Relaxed structures: Ba2S

One point defect at a time was put into Ba2S: S interstitial; N interstitial. The perfect cell has 24 atoms. Its lattice was held, and the atoms relaxed.

Ba2S (P4/nmm), relaxed in r2SCAN+SOC:
{"group": "P4/nmm", "origin": 2, "cell": {"a": 4.553, "c": 12.809}, "sites": [["Ba", "2c", 0.25, 0.25, 0.1216], ["Ba", "2c", 0.25, 0.25, 0.6283], ["S", "2c", 0.25, 0.25, 0.8746]]}

A neutral S interstitial in Ba2S (P4/nmm), 24-atom cell, relaxed in r2SCAN:
{"group": "I4mm", "cell": {"a": 9.108, "c": 25.618}, "sites": [["Ba", "2a", 0, 0, 0.0601], ["Ba", "2a", 0, 0, 0.313], ["Ba", "2a", 0, 0, 0.5614], ["Ba", "2a", 0, 0, 0.8143], ["Ba", "4b", 0, 0.5, 0.0608], ["Ba", "4b", 0, 0.5, 0.3156], ["Ba", "8c", 0.2431, 0.2431, 0.1856], ["Ba", "8c", 0.2497, 0.2497, 0.4395], ["S", "2a", 0, 0, 0.186], ["S", "2a", 0, 0, 0.4372], ["S", "2a", 0, 0, 0.9356], ["S", "4b", 0, 0.5, 0.4374], ["S", "8c", 0.2495, 0.2495, 0.0629]]}

A neutral S interstitial in Ba2S (P4/nmm), 24-atom cell, relaxed in PBEsol:
{"group": "I4mm", "cell": {"a": 8.935, "c": 24.955}, "sites": [["Ba", "2a", 0, 0, 0.0601], ["Ba", "2a", 0, 0, 0.3132], ["Ba", "2a", 0, 0, 0.5613], ["Ba", "2a", 0, 0, 0.8143], ["Ba", "4b", 0, 0.5, 0.061], ["Ba", "4b", 0, 0.5, 0.315], ["Ba", "8c", 0.2421, 0.2421, 0.1859], ["Ba", "8c", 0.2498, 0.2498, 0.4392], ["S", "2a", 0, 0, 0.1869], ["S", "2a", 0, 0, 0.4369], ["S", "2a", 0, 0, 0.9347], ["S", "4b", 0, 0.5, 0.4366], ["S", "8c", 0.2498, 0.2498, 0.0636]]}

A neutral S interstitial in Ba2S (P4/nmm), 24-atom cell, relaxed in r2SCAN+SOC:
{"group": "I4mm", "cell": {"a": 9.106, "c": 25.619}, "sites": [["Ba", "2a", 0, 0, 0.0602], ["Ba", "2a", 0, 0, 0.313], ["Ba", "2a", 0, 0, 0.5614], ["Ba", "2a", 0, 0, 0.8144], ["Ba", "4b", 0, 0.5, 0.0608], ["Ba", "4b", 0, 0.5, 0.3157], ["Ba", "8c", 0.2431, 0.2431, 0.1856], ["Ba", "8c", 0.2497, 0.2497, 0.4395], ["S", "2a", 0, 0, 0.1859], ["S", "2a", 0, 0, 0.4372], ["S", "2a", 0, 0, 0.9356], ["S", "4b", 0, 0.5, 0.4374], ["S", "8c", 0.2495, 0.2495, 0.0629]]}

A neutral N interstitial in Ba2S (P4/nmm), 24-atom cell, relaxed in r2SCAN:
{"group": "I4mm", "cell": {"a": 9.108, "c": 25.618}, "sites": [["Ba", "2a", 0, 0, 0.0587], ["Ba", "2a", 0, 0, 0.3035], ["Ba", "2a", 0, 0, 0.5638], ["Ba", "2a", 0, 0, 0.8114], ["Ba", "4b", 0, 0.5, 0.0608], ["Ba", "4b", 0, 0.5, 0.3148], ["Ba", "8c", 0.212, 0.212, 0.1867], ["Ba", "8c", 0.2481, 0.2481, 0.4389], ["N", "2a", 0, 0, 0.196], ["S", "2a", 0, 0, 0.4397], ["S", "2a", 0, 0, 0.9342], ["S", "4b", 0, 0.5, 0.4368], ["S", "8c", 0.2486, 0.2486, 0.0632]]}

A neutral N interstitial in Ba2S (P4/nmm), 24-atom cell, relaxed in PBEsol:
{"group": "I4mm", "cell": {"a": 8.935, "c": 24.955}, "sites": [["Ba", "2a", 0, 0, 0.0591], ["Ba", "2a", 0, 0, 0.3047], ["Ba", "2a", 0, 0, 0.5629], ["Ba", "2a", 0, 0, 0.8114], ["Ba", "4b", 0, 0.5, 0.0608], ["Ba", "4b", 0, 0.5, 0.3146], ["Ba", "8c", 0.2124, 0.2124, 0.1871], ["Ba", "8c", 0.2487, 0.2487, 0.4387], ["N", "2a", 0, 0, 0.1961], ["S", "2a", 0, 0, 0.4377], ["S", "2a", 0, 0, 0.9333], ["S", "4b", 0, 0.5, 0.4361], ["S", "8c", 0.2494, 0.2494, 0.064]]}

A neutral N interstitial in Ba2S (P4/nmm), 24-atom cell, relaxed in r2SCAN+SOC:
{"group": "I4mm", "cell": {"a": 9.106, "c": 25.619}, "sites": [["Ba", "2a", 0, 0, 0.0587], ["Ba", "2a", 0, 0, 0.3033], ["Ba", "2a", 0, 0, 0.5639], ["Ba", "2a", 0, 0, 0.8114], ["Ba", "4b", 0, 0.5, 0.0608], ["Ba", "4b", 0, 0.5, 0.3148], ["Ba", "8c", 0.212, 0.212, 0.1867], ["Ba", "8c", 0.2481, 0.2481, 0.4389], ["N", "2a", 0, 0, 0.196], ["S", "2a", 0, 0, 0.4398], ["S", "2a", 0, 0, 0.9342], ["S", "4b", 0, 0.5, 0.4368], ["S", "8c", 0.2486, 0.2486, 0.0632]]}
